Relaxed structures: PbCd2Hg2Se5

One point defect at a time was put into PbCd2Hg2Se5: Cd vacancy (site 1 of 2); Hg vacancy (site 2 of 2). The perfect cell has 30 atoms. Its lattice was held, and the atoms relaxed.

A neutral Cd vacancy (site 1 of 2) in PbCd2Hg2Se5 (P1), 30-atom cell, relaxed in PBEsol:
29
Lattice="1.7087 4.3623 -5.9362 -1.7022 8.7161 5.9318 10.0235 -2.1768 5.8396" pbc="T T T"
Pb 1.723 4.337 -5.883
Se 3.608 4.304 -3.939
Cd 3.214 6.487 -2.447
Cd 3.264 2.181 -2.33
Se 0.611 6.529 -1.75
Se 0.549 2.032 -1.69
Hg 7.084 2.422 -1.427
Se 4.813 6.532 -0.327
Se 4.798 2.076 -0.219
Pb 0.024 4.353 0.045
Pb 0.026 8.729 0.033
Se 9.082 2.143 0.733
Cd 4.476 4.313 1.104
Cd 4.461 8.751 1.118
Se 1.997 4.395 2.185
Se 1.984 8.687 2.17
Hg 8.593 4.337 2.266
Se 5.964 0.107 3.019
Se 6.118 4.341 3.233
Se 5.964 8.724 3.342
Cd 1.575 6.552 3.711
Se -1.18 6.678 4.218
Hg 5.655 2.089 4.705
Hg 5.351 6.433 4.728
Se 3.03 6.693 5.846
Se 7.222 6.527 6.731
Se 7.241 2.243 6.847
Hg 6.606 4.448 8.214
Hg 6.746 8.641 8.251

A neutral Hg vacancy (site 2 of 2) in PbCd2Hg2Se5 (P1), 30-atom cell, relaxed in PBEsol:
29
Lattice="1.7087 4.3623 -5.9362 -1.7022 8.7161 5.9318 10.0235 -2.1768 5.8396" pbc="T T T"
Pb 1.717 4.344 -5.883
Se 3.684 4.412 -3.728
Cd 3.192 2.21 -2.347
Cd 3.187 6.583 -2.251
Se 0.582 2.16 -1.747
Se 0.513 6.686 -1.735
Se 4.817 2.18 -0.268
Se 4.828 6.527 -0.222
Pb 0.088 8.698 0.028
Se 8.911 2.24 0.858
Cd 4.506 8.814 1.148
Cd 4.464 4.345 1.278
Se 1.897 8.663 2.13
Se 1.936 4.344 2.166
Hg 8.077 4.36 2.166
Se 6.139 -0.02 3.219
Se 6.066 8.579 3.285
Se 5.907 4.591 3.471
Cd 1.472 6.438 3.737
Se -1.196 6.39 4.227
Hg 5.62 2.241 4.581
Hg 5.612 10.8 4.582
Se 3.246 6.557 5.606
Pb 10.002 2.202 5.857
Se 7.458 6.539 6.56
Se 7.202 2.147 6.776
Cd 2.737 8.647 7.078
Hg 6.6 4.465 7.972
Hg 6.904 8.659 8.13
